Relaxed structures: CrFeIr2

In CrFeIr2, every Fe atom was replaced by Mn, Mo or Hf. Each began in the structure of CrFeIr2, and the atoms and the lattice relaxed within its symmetry.

CrFeIr2 (P2/m), spin-polarized, relaxed in PBEsol (VASP):
{"group": "P2/m", "cell": {"a": 4.533, "b": 2.65, "c": 8.285, "beta": 90.27}, "sites": [["Cr", "2m", 0.1583, 0, 0.8735], ["Fe", "2m", 0.163, 0, 0.3733], ["Ir", "2n", 0.3179, 0.5, 0.6255], ["Ir", "2n", 0.3199, 0.5, 0.1238]]}

CrFeIr2 (P2/m), spin-polarized, relaxed in OFR2 (VASP) (doubtful):
{"group": "P2/m", "cell": {"a": 4.541, "b": 2.671, "c": 8.34, "beta": 90.36}, "sites": [["Cr", "2m", 0.1591, 0, 0.8723], ["Fe", "2m", 0.1667, 0, 0.3724], ["Ir", "2n", 0.3172, 0.5, 0.6276], ["Ir", "2n", 0.3175, 0.5, 0.1217]]}

CrMoIr2 (P2/m), relaxed in OFR2 (VASP):
{"group": "P2/m", "cell": {"a": 4.711, "b": 2.712, "c": 8.577, "beta": 90.11}, "sites": [["Cr", "2m", 0.1624, 0, 0.8772], ["Ir", "2n", 0.3129, 0.5, 0.116], ["Ir", "2n", 0.3245, 0.5, 0.6349], ["Mo", "2m", 0.1694, 0, 0.3738]]}

HfCrIr2 (P2/m), unstable to distortion according to a learned potential, relaxed in PBEsol (VASP):
{"group": "P2/m", "cell": {"a": 4.495, "b": 2.846, "c": 9.3, "beta": 93.71}, "sites": [["Cr", "2m", 0.1776, 0, 0.0929], ["Hf", "2m", 0.2626, 0, 0.6156], ["Ir", "2n", 0.2319, 0.5, 0.3247], ["Ir", "2n", 0.3078, 0.5, 0.8778]]}

CrMoIr2 (P2/m), held on the lattice of CrFeIr2, relaxed in PBEsol (VASP):
{"group": "P2/m", "cell": {"a": 4.533, "b": 2.65, "c": 8.284, "beta": 90.27}, "sites": [["Cr", "2m", 0.1656, 0, 0.8764], ["Ir", "2n", 0.3143, 0.5, 0.1161], ["Ir", "2n", 0.3264, 0.5, 0.6342], ["Mo", "2m", 0.1685, 0, 0.3732]]}
